Relaxed structures: Sc2GaAl2Sb5

The Al and Ga atoms of Sc2GaAl2Sb5 were arranged in different patterns on the sites that they share. All patterns used one cell of 20 atoms with 6 of these sites, and the atoms and the lattice relaxed.

Sc2GaAl2Sb5 (Cm), relaxed in PBEsol (VASP):
{"group": "Cm", "cell": {"a": 7.57, "b": 23.044, "c": 4.38, "beta": 125.35}, "sites": [["Al", "4b", 0.0003, 0.0916, 0.0002], ["Ga", "2a", 0.4927, 0, 0.9928], ["Sb", "2a", 0.2363, 0.5, 0.7364], ["Sb", "4b", 0.2482, 0.0945, 0.7481], ["Sb", "4b", 0.2727, 0.3091, 0.7727], ["Sc", "4b", 0.4894, 0.2006, 0.9894]]}

Sc2GaAl2Sb5 (P1), Cm order with 42% unlike pairs, relaxed in PBEsol (VASP):
20
Lattice="4.3816 0.0091 -6.1861 4.3808 -0.0051 6.1855 -2.1957 -11.495 -3.0798" pbc="T T T"
Al 4.382 -2.1 -6.178
Sb 2.186 -11.482 -4.693
Sb 2.181 -7.14 -4.501
Sc 2.193 -4.633 -3.169
Ga 2.186 -9.404 -3.057
Ga 6.567 -9.402 -3.057
Sb -0.005 -9.289 -1.553
Sb 4.376 -9.287 -1.553
Sb 0.003 -4.376 -1.426
Sb 4.384 -4.374 -1.427
Al -0.005 -11.483 -0.036
Al 4.376 -11.481 -0.036
Sc -0.009 -6.855 -0.046
Sc 4.372 -6.853 -0.046
Al 4.382 -2.108 0.008
Sb 2.186 -11.489 1.493
Sb 2.192 -2.189 1.538
Sb 6.573 -2.187 1.537
Sb 2.181 -7.147 1.685
Sc 2.193 -4.64 3.017
